Relaxed structures: HfWSi

In HfWSi, every Hf atom was replaced by Zr or Nb. Each began in the structure of HfWSi, and the atoms and the lattice relaxed within its symmetry.

HfWSi (Fmmm), relaxed in PBEsol (our DFT code):
{"group": "Fmmm", "cell": {"a": 5.071, "b": 8.433, "c": 8.886}, "sites": [["Hf", "8h", 0, 0.163, 0.5], ["Si", "8f", 0.25, 0.25, 0.25], ["W", "8i", 0, 0, 0.1584]]}

HfWSi (Fmmm), relaxed in vdW-DF3-opt2 (Quantum ESPRESSO):
{"group": "Fmmm", "cell": {"a": 5.095, "b": 8.459, "c": 8.921}, "sites": [["Hf", "8h", 0, 0.1629, 0.5], ["Si", "8f", 0.25, 0.25, 0.25], ["W", "8i", 0, 0, 0.1575]]}

HfWSi (Fmmm), relaxed in r2SCAN+SOC (our DFT code):
{"group": "Fmmm", "cell": {"a": 5.079, "b": 8.487, "c": 8.917}, "sites": [["Hf", "8h", 0, 0.1631, 0.5], ["Si", "8f", 0.25, 0.25, 0.25], ["W", "8i", 0, 0, 0.1595]]}

HfWSi (Fmmm), relaxed in HSE06 (our DFT code):
{"group": "Fmmm", "cell": {"a": 5.096, "b": 8.466, "c": 8.918}, "sites": [["Hf", "8h", 0, 0.1642, 0.5], ["Si", "8f", 0.25, 0.25, 0.25], ["W", "8i", 0, 0, 0.1599]]}

ZrWSi (Fmmm), relaxed in PBEsol (our DFT code):
{"group": "Fmmm", "cell": {"a": 5.114, "b": 8.412, "c": 8.954}, "sites": [["Si", "8f", 0.25, 0.25, 0.25], ["W", "8i", 0, 0, 0.1589], ["Zr", "8h", 0, 0.1608, 0.5]]}

ZrWSi (Fmmm), relaxed in r2SCAN+SOC (our DFT code):
{"group": "Fmmm", "cell": {"a": 5.124, "b": 8.47, "c": 9.021}, "sites": [["Si", "8f", 0.25, 0.25, 0.25], ["W", "8i", 0, 0, 0.1601], ["Zr", "8h", 0, 0.1613, 0.5]]}

ZrWSi (Fmmm), relaxed in HSE06 (our DFT code):
{"group": "Fmmm", "cell": {"a": 5.127, "b": 8.443, "c": 8.979}, "sites": [["Si", "8f", 0.25, 0.25, 0.25], ["W", "8i", 0, 0, 0.1602], ["Zr", "8h", 0, 0.1624, 0.5]]}

NbWSi (Fmmm), relaxed in PBEsol (our DFT code):
{"group": "Fmmm", "cell": {"a": 5.004, "b": 8.422, "c": 8.578}, "sites": [["Nb", "8h", 0, 0.1619, 0.5], ["Si", "8f", 0.25, 0.25, 0.25], ["W", "8i", 0, 0, 0.1596]]}

NbWSi (Fmmm), relaxed in vdW-DF3-opt2 (Quantum ESPRESSO):
{"group": "Fmmm", "cell": {"a": 5.029, "b": 8.455, "c": 8.615}, "sites": [["Nb", "8h", 0, 0.1617, 0.5], ["Si", "8f", 0.25, 0.25, 0.25], ["W", "8i", 0, 0, 0.1591]]}

NbWSi (Fmmm), relaxed in r2SCAN+SOC (our DFT code):
{"group": "Fmmm", "cell": {"a": 5.018, "b": 8.471, "c": 8.621}, "sites": [["Nb", "8h", 0, 0.1624, 0.5], ["Si", "8f", 0.25, 0.25, 0.25], ["W", "8i", 0, 0, 0.1603]]}

NbWSi (Fmmm), relaxed in HSE06 (our DFT code):
{"group": "Fmmm", "cell": {"a": 5.02, "b": 8.446, "c": 8.576}, "sites": [["Nb", "8h", 0, 0.1631, 0.5], ["Si", "8f", 0.25, 0.25, 0.25], ["W", "8i", 0, 0, 0.1602]]}

NbWSi (Fmmm), held on the lattice of HfWSi, relaxed in r2SCAN (our DFT code):
{"group": "Fmmm", "cell": {"a": 5.088, "b": 8.471, "c": 8.924}, "sites": [["Nb", "8h", 0, 0.1646, 0.5], ["Si", "8f", 0.25, 0.25, 0.25], ["W", "8i", 0, 0, 0.1588]]}

NbWSi (Fmmm), held on the lattice of HfWSi, relaxed in PBEsol (our DFT code):
{"group": "Fmmm", "cell": {"a": 5.071, "b": 8.433, "c": 8.886}, "sites": [["Nb", "8h", 0, 0.1643, 0.5], ["Si", "8f", 0.25, 0.25, 0.25], ["W", "8i", 0, 0, 0.1578]]}

NbWSi (Fmmm), held on the lattice of HfWSi, relaxed in r2SCAN+SOC (our DFT code):
{"group": "Fmmm", "cell": {"a": 5.079, "b": 8.488, "c": 8.917}, "sites": [["Nb", "8h", 0, 0.1644, 0.5], ["Si", "8f", 0.25, 0.25, 0.25], ["W", "8i", 0, 0, 0.159]]}

NbWSi (Fmmm), held on the lattice of HfWSi, relaxed in HSE06 (our DFT code):
{"group": "Fmmm", "cell": {"a": 5.096, "b": 8.466, "c": 8.918}, "sites": [["Nb", "8h", 0, 0.1652, 0.5], ["Si", "8f", 0.25, 0.25, 0.25], ["W", "8i", 0, 0, 0.1585]]}
